Relaxed structures: Ti7NiSi8

Biaxial strain was applied to Ti7NiSi8 in the (001) plane. Positive strain is tensile. Indices refer to the conventional cell of the ordered crystal (Cm). The atoms and the rest of the lattice relaxed, so that the only stress is the imposed one.

Ti7NiSi8 (Cm), -1.5% biaxial strain in the (001) plane, relaxed in PBE (Quantum ESPRESSO):
{"group": "Cm", "cell": {"a": 9.775, "b": 7.119, "c": 6.704, "beta": 90.09}, "sites": [["Ni", "2a", 0.1904, 0.5, 0.1335], ["Si", "2a", 0.0458, 0.5, 0.5463], ["Si", "2a", 0.0548, 0, 0.5444], ["Si", "2a", 0.4505, 0.5, 0.0472], ["Si", "2a", 0.4526, 0, 0.0477], ["Si", "4b", 0.1987, 0.259, 0.4509], ["Si", "4b", 0.2988, 0.2497, 0.9655], ["Ti", "2a", 0.1895, 0, 0.1863], ["Ti", "2a", 0.3085, 0, 0.6894], ["Ti", "2a", 0.3146, 0.5, 0.6881], ["Ti", "4b", 0.0588, 0.2481, 0.8199], ["Ti", "4b", 0.4403, 0.2518, 0.3222]]}

Ti7NiSi8 (Cm), -3% biaxial strain in the (001) plane, relaxed in PBE (Quantum ESPRESSO):
{"group": "Cm", "cell": {"a": 9.626, "b": 7.01, "c": 6.828, "beta": 90.17}, "sites": [["Ni", "2a", 0.1913, 0.5, 0.1314], ["Si", "2a", 0.0439, 0.5, 0.5463], ["Si", "2a", 0.0535, 0, 0.5435], ["Si", "2a", 0.4515, 0.5, 0.0462], ["Si", "2a", 0.4541, 0, 0.0474], ["Si", "4b", 0.1998, 0.2601, 0.4529], ["Si", "4b", 0.298, 0.2488, 0.9658], ["Ti", "2a", 0.1899, 0, 0.19], ["Ti", "2a", 0.3079, 0, 0.6926], ["Ti", "2a", 0.3141, 0.5, 0.6922], ["Ti", "4b", 0.0584, 0.2479, 0.817], ["Ti", "4b", 0.4407, 0.2516, 0.3194]]}

Ti7NiSi8 (Cm), -4.5% biaxial strain in the (001) plane, relaxed in PBE (Quantum ESPRESSO):
{"group": "Cm", "cell": {"a": 9.477, "b": 6.902, "c": 6.96, "beta": 90.22}, "sites": [["Ni", "2a", 0.3073, 0, 0.8676], ["Si", "2a", 0.0442, 0.5, 0.9531], ["Si", "2a", 0.0471, 0, 0.9553], ["Si", "2a", 0.4481, 0.5, 0.4577], ["Si", "2a", 0.4583, 0, 0.4541], ["Si", "4b", 0.203, 0.252, 0.0339], ["Si", "4b", 0.2989, 0.2388, 0.5452], ["Ti", "2a", 0.1869, 0, 0.304], ["Ti", "2a", 0.193, 0.5, 0.3043], ["Ti", "2a", 0.3096, 0.5, 0.8062], ["Ti", "4b", 0.0586, 0.2486, 0.6839], ["Ti", "4b", 0.4422, 0.252, 0.1859]]}

Ti7NiSi8 (Cm), -4.5% biaxial strain in the (001) plane, other dimensions held, relaxed in PBE (Quantum ESPRESSO):
{"group": "Cm", "cell": {"a": 9.477, "b": 6.902, "c": 6.575, "beta": 90.05}, "sites": [["Ni", "2a", 0.3123, 0, 0.1608], ["Si", "2a", 0.047, 0.5, 0.0451], ["Si", "2a", 0.0479, 0, 0.0448], ["Si", "2a", 0.4459, 0.5, 0.5411], ["Si", "2a", 0.4545, 0, 0.5429], ["Si", "4b", 0.2033, 0.2478, 0.9666], ["Si", "4b", 0.2993, 0.2418, 0.451], ["Ti", "2a", 0.1851, 0, 0.6869], ["Ti", "2a", 0.1916, 0.5, 0.6891], ["Ti", "2a", 0.3098, 0.5, 0.1855], ["Ti", "4b", 0.0587, 0.2481, 0.3187], ["Ti", "4b", 0.4416, 0.2512, 0.8156]]}
